Relaxed structures: Hf2C

Films of Hf2C were cut with (001) or (110) faces. Each has the bulk's composition, and bare surfaces. The in-plane lattice was held at the bulk's, and all atoms relaxed.

The (001) surface of Hf2C (Fd-3m), 13.8 Å film, relaxed in r2SCAN:
36
Lattice="6.5364 0 0 0 6.5364 0 0 0 24.5636" pbc="T T F"
C 1.65 3.268 6.449
C 4.886 3.268 6.449
Hf 0 1.726 6.615
Hf 3.268 1.756 6.639
Hf 0 4.81 6.615
Hf 3.268 4.78 6.639
Hf 1.55 0 8.843
Hf 4.986 0 8.843
C 0 1.645 8.828
Hf 1.579 3.268 8.794
Hf 4.957 3.268 8.794
C 0 4.891 8.828
C 1.632 0 11.117
C 4.904 0 11.117
Hf 0 1.56 11.075
Hf 0 4.976 11.075
Hf 3.268 1.554 11.182
Hf 3.268 4.983 11.182
Hf 1.715 0 13.382
Hf 4.822 0 13.382
C 3.268 1.636 13.446
C 3.268 4.9 13.446
Hf 1.708 3.268 13.489
Hf 4.828 3.268 13.489
Hf 3.268 1.718 15.721
C 1.623 3.268 15.736
C 4.914 3.268 15.736
Hf 3.268 4.819 15.721
Hf 0 1.689 15.769
Hf 0 4.847 15.769
Hf 1.512 0 17.925
Hf 5.024 0 17.925
Hf 1.542 3.268 17.948
Hf 4.994 3.268 17.948
C 0 1.618 18.115
C 0 4.918 18.115

The (001) surface of Hf2C (Fd-3m), 13.8 Å film, relaxed in PBEsol:
36
Lattice="6.4874 0 0 0 6.4874 0 0 0 24.5636" pbc="T T F"
C 1.635 3.244 6.501
C 4.852 3.244 6.501
Hf 0 1.707 6.653
Hf 3.244 1.734 6.684
Hf 0 4.781 6.653
Hf 3.244 4.753 6.684
Hf 1.569 3.244 8.822
Hf 4.919 3.244 8.822
Hf 1.546 0 8.87
Hf 4.941 0 8.87
C 0 1.63 8.853
C 0 4.858 8.853
C 1.62 0 11.126
C 4.868 0 11.126
Hf 0 1.553 11.086
Hf 0 4.934 11.086
Hf 3.244 1.546 11.186
Hf 3.244 4.942 11.186
Hf 1.698 0 13.377
Hf 4.79 0 13.377
C 3.244 1.624 13.438
C 3.244 4.863 13.438
Hf 1.691 3.244 13.477
Hf 4.797 3.244 13.477
Hf 0 1.675 15.742
Hf 3.244 1.698 15.694
C 1.614 3.244 15.711
C 4.873 3.244 15.711
Hf 0 4.812 15.742
Hf 3.244 4.79 15.694
Hf 1.509 0 17.879
Hf 4.978 0 17.879
Hf 1.537 3.244 17.911
Hf 4.95 3.244 17.911
C 0 1.608 18.063
C 0 4.879 18.063

The (110) surface of Hf2C (Fd-3m), 8.1 Å film, relaxed in r2SCAN:
30
Lattice="6.5364 0 0 0 9.2439 0 0 0 19.4873" pbc="T T F"
Hf 1.551 3.298 6.55
Hf 4.986 3.298 6.55
Hf 1.718 8.257 6.55
Hf 4.819 8.257 6.55
C 1.634 1.155 6.668
C 4.902 1.155 6.668
Hf 0 1.134 8.094
Hf 3.268 1.177 8.094
C 0 3.443 8.099
Hf 0 5.747 8.138
Hf 3.268 5.808 8.138
C 3.268 8.112 8.099
Hf 1.558 3.534 9.744
Hf 4.978 3.534 9.744
C 1.634 5.777 9.744
C 4.902 5.777 9.744
Hf 1.71 8.021 9.744
Hf 4.826 8.021 9.744
Hf 0 5.747 11.349
Hf 3.268 5.808 11.349
Hf 0 1.134 11.393
Hf 3.268 1.177 11.393
C 0 3.443 11.389
C 3.268 8.112 11.389
C 1.634 1.155 12.819
C 4.902 1.155 12.819
Hf 1.551 3.298 12.938
Hf 4.986 3.298 12.938
Hf 1.718 8.257 12.938
Hf 4.819 8.257 12.938

The (110) surface of Hf2C (Fd-3m), 8.1 Å film, relaxed in PBEsol:
30
Lattice="6.4874 0 0 0 9.1746 0 0 0 19.4873" pbc="T T F"
Hf 1.543 3.286 6.578
Hf 4.945 3.286 6.578
Hf 1.701 8.182 6.578
Hf 4.786 8.182 6.578
C 1.622 1.147 6.673
C 4.866 1.147 6.673
Hf 0 1.129 8.1
Hf 3.244 1.165 8.1
C 0 3.423 8.117
C 3.244 8.045 8.117
Hf 0 5.707 8.15
Hf 3.244 5.761 8.15
Hf 1.548 3.5 9.744
Hf 4.94 3.5 9.744
C 1.622 5.734 9.744
C 4.866 5.734 9.744
Hf 1.696 7.968 9.744
Hf 4.792 7.968 9.744
Hf 0 5.707 11.337
Hf 3.244 5.761 11.337
Hf 0 1.129 11.387
Hf 3.244 1.165 11.387
C 0 3.423 11.371
C 3.244 8.045 11.371
C 1.622 1.147 12.814
C 4.866 1.147 12.814
Hf 1.543 3.286 12.909
Hf 4.945 3.286 12.909
Hf 1.701 8.182 12.909
Hf 4.786 8.182 12.909
